Relaxed structures: CuGaSe2

In CuGaSe2, one Ga atom in 9 was replaced by Al, Zn or Sn. All runs used one cell of 36 atoms, in which the atoms and the lattice relaxed.

Al substituting for Ga in CuGaSe2 (P3m1), 1 in 9, relaxed in PBEsol:
{"group": "R3m", "cell": {"a": 11.839, "c": 19.331}, "sites": [["Al", "3a", 0, 0, 0.1744], ["Cu", "9b", 0.111, 0.2219, 0.9939], ["Cu", "9b", 0.111, 0.2221, 0.3271], ["Cu", "9b", 0.1111, 0.2222, 0.6605], ["Ga", "3a", 0, 0, 0.5091], ["Ga", "3a", 0, 0, 0.8423], ["Ga", "18c", 0.0002, 0.3327, 0.8427], ["Se", "3a", 0, 0, 0.295], ["Se", "3a", 0, 0, 0.6308], ["Se", "3a", 0, 0, 0.964], ["Se", "9b", 0.1104, 0.2207, 0.1203], ["Se", "9b", 0.1109, 0.5555, 0.1198], ["Se", "9b", 0.111, 0.222, 0.7863], ["Se", "18c", 0, 0.3333, 0.9644]]}

Zn substituting for Ga in CuGaSe2 (P3m1), 1 in 9, relaxed in PBEsol:
{"group": "R3m", "cell": {"a": 11.771, "c": 19.417}, "sites": [["Cu", "9b", 0.1101, 0.555, 0.6613], ["Cu", "9b", 0.1105, 0.2209, 0.3273], ["Cu", "9b", 0.1109, 0.5555, 0.328], ["Ga", "3a", 0, 0, 0.5087], ["Ga", "3a", 0, 0, 0.8433], ["Ga", "18c", 0.0004, 0.3365, 0.8421], ["Se", "3a", 0, 0, 0.2967], ["Se", "3a", 0, 0, 0.6302], ["Se", "3a", 0, 0, 0.9647], ["Se", "9b", 0.1104, 0.5552, 0.7864], ["Se", "9b", 0.1106, 0.5553, 0.1198], ["Se", "9b", 0.1106, 0.5553, 0.4537], ["Se", "18c", 0, 0.3336, 0.9634], ["Zn", "3a", 0, 0, 0.1757]]}

Sn substituting for Ga in CuGaSe2 (P3m1), 1 in 9, relaxed in PBEsol:
{"group": "R3m", "cell": {"a": 11.863, "c": 19.44}, "sites": [["Cu", "9b", 0.1086, 0.5543, 0.9958], ["Cu", "9b", 0.1089, 0.2178, 0.6539], ["Cu", "9b", 0.1111, 0.2221, 0.9935], ["Ga", "3a", 0, 0, 0.4879], ["Ga", "3a", 0, 0, 0.84], ["Ga", "18c", 0.0036, 0.3338, 0.8412], ["Se", "3a", 0, 0, 0.3491], ["Se", "3a", 0, 0, 0.6152], ["Se", "3a", 0, 0, 0.9621], ["Se", "9b", 0.0894, 0.5447, 0.1221], ["Se", "9b", 0.1011, 0.5505, 0.7849], ["Se", "9b", 0.1108, 0.5554, 0.4499], ["Se", "18c", 0.0017, 0.3343, 0.9624], ["Sn", "3a", 0, 0, 0.2058]]}
